Computed properties of WPd8 (I4/mmm)

The starting structure is a calculated one, made by putting other elements into a structure from the Materials Project or the Crystallography Open Database and relaxing it with the learned potential PET-OMat.

How was it computed?
r2SCAN: meta-GGA DFT (VASP), gave the structure
PBEsol: plane-wave DFT (VASP), relaxed for itself
MACE-MPA-0: machine-learned potential, relaxed for itself

Computing times, on virtual CPUs of a shared Intel Xeon server
Method | k-points | One run
r2SCAN (VASP) | 9×9×9 | not given
r2SCAN (GPAW) | 9×9×9 | 6.4 min on 8 CPUs
PBEsol (VASP) | 9×9×9 | not given
MS1 (VASP) | 9×9×9 | not given
MACE-MPA-0 | n/a | under 1 s on 1 CPU
One run is the wall time to compute the 9-atom cell from scratch, at fixed geometry with those k-points, plus any analysis of its bands, orbitals and charges, which differs between methods.

The density of states is a broadened average over interpolated bands, and can be 20% or more from the value at the Fermi level itself. The k-mesh alone can make changes of about 3% in the density of states, so its trend here is hardly resolved.

Where are the atoms?
The crystal is tetragonal (I4/mmm). Its primitive cell in POSCAR format:
WPd8
1.0
-4.1368 1.963 -4.1368
4.1368 1.963 4.1368
4.1368 -1.963 -4.1368
Pd W
8 1
Direct
0.3383 0.3383 0.6766
0.6617 0.6617 0.3234
0.3383 0.6617 0
0.6617 0.3383 0
0 0.3275 0.3275
0 0.6725 0.6725
0.3275 0 0.3275
0.6725 0 0.6725
0 0 0

What does the calculation predict?
Property | r2SCAN | PBEsol | MACE-MPA-0
Formation energy (eV/atom) | −0.113 | −0.140 | −0.112
Volume per atom (Å³) | 14.93 | 14.54 | 15.37
Bulk modulus (GPa) | n/a | 223 | 181
Density of states at E_F (states/eV per atom) | 0.70 | 0.77 | n/a
Shear modulus (GPa) | n/a | 82 | 68
Debye temperature from elasticity (K) | n/a | 342 | 315

It has no band gap in r2SCAN, and the states at the Fermi level are mainly Pd d. The force field EAM disagrees on the shear modulus, giving 39 GPa.

What is known of its stability?
At 0 K, PBEsol finds no imaginary vibration at the zone centre.